Relaxed structures: GaAlNP

In GaAlNP, one Al atom in 7 was replaced by Zn or Ge. All runs used one cell of 28 atoms, in which the atoms and the lattice relaxed.

Zn substituting for Al in GaAlNP (R3m), 1 in 7, spin-polarized, relaxed in PBE (VASP):
{"group": "R3", "cell": {"a": 9.303, "c": 17.717}, "sites": [["Al", "9b", 0.0493, 0.8092, 0.8662], ["Al", "9b", 0.1442, 0.4263, 0.1991], ["Ga", "3a", 0, 0, 0.7255], ["Ga", "9b", 0.0485, 0.8093, 0.3915], ["Ga", "9b", 0.1453, 0.4324, 0.7242], ["N", "3a", 0, 0, 0.0856], ["N", "9b", 0.0488, 0.81, 0.7594], ["N", "9b", 0.1436, 0.4274, 0.0925], ["P", "3a", 0, 0, 0.5916], ["P", "9b", 0.0466, 0.8107, 0.2594], ["P", "9b", 0.1423, 0.4264, 0.5907], ["Zn", "3a", 0, 0, 0.1984]]}

Ge substituting for Al in GaAlNP (R3m), 1 in 7, relaxed in PBE (VASP):
{"group": "R3", "cell": {"a": 9.441, "c": 17.528}, "sites": [["Al", "9b", 0.0442, 0.236, 0.4679], ["Al", "9b", 0.1469, 0.715, 0.8014], ["Ga", "3a", 0, 0, 0.2753], ["Ga", "9b", 0.0486, 0.2415, 0.9406], ["Ga", "9b", 0.1425, 0.7133, 0.274], ["Ge", "3a", 0, 0, 0.7947], ["N", "3a", 0, 0, 0.905], ["N", "9b", 0.0461, 0.237, 0.5755], ["N", "9b", 0.1429, 0.7137, 0.909], ["P", "3a", 0, 0, 0.4099], ["P", "9b", 0.0491, 0.2385, 0.0758], ["P", "9b", 0.1396, 0.7144, 0.4108]]}
